Computed properties of AuAgSi4P4 (P2/c)

This crystal was built from AuAgC4N4 (P2/c) by replacing N by P, then replacing C by Si.

PBEsol: plane-wave DFT (VASP), gave the structure
PET-OMat-S: machine-learned potential, relaxed for itself
r2SCAN: meta-GGA DFT (GPAW), at the PBEsol geometry

Computing times, on virtual CPUs of a shared Intel Xeon server
Method | k-points | One run
PBEsol (VASP) | 5×5×2 | not given
r2SCAN (GPAW) | 5×5×2 | 12 min on 8 CPUs
PET-OMat-S | n/a | under 1 s on 1 CPU
One run is the wall time to compute the 20-atom cell from scratch, at fixed geometry with those k-points, plus any analysis of its bands, orbitals and charges, which differs between methods.

An atom moved by 2.6 Å as the cell relaxed, so its bonds may not be those that it was built with. The cell's proportions changed by 39% as it relaxed. The formation energy's elemental references include orthorhombic P. The density of states is a broadened average over interpolated bands, and can be 20% or more from the value at the Fermi level itself.

Formation energy (eV/atom): PBEsol gives 0.145, PET-OMat-S gives 0.133
Volume per atom (Å³): PBEsol gives 20.03, PET-OMat-S gives 21.22
Bulk modulus (GPa): PET-OMat-S gives 52
Density of states within 0.4 eV of E_F (states/eV per atom): PBEsol gives 0.20, r2SCAN gives 0.16

It has no band gap in PBEsol.

At 0 K, PET-OMat-S finds no imaginary vibration in a supercell of 80 atoms. In PBEsol it is unstable against its elements.

data_AuAgSi4P4
_symmetry_space_group_name_H-M 'P2/c'
_symmetry_Int_Tables_number 13
_cell_length_a 5.707
_cell_length_b 5.658
_cell_length_c 12.406
_cell_angle_alpha 90
_cell_angle_beta 90.48
_cell_angle_gamma 90
loop_
_atom_site_label
_atom_site_fract_x
_atom_site_fract_y
_atom_site_fract_z
Si1 0.664 0.1156 0.0249
Si2 0.2045 0.2493 0.9059
P1 0.1533 0.0986 0.638
P2 0.3047 0.6138 0.2402
Ag1 0 0.2582 0.25
Au1 0.5 0.5 0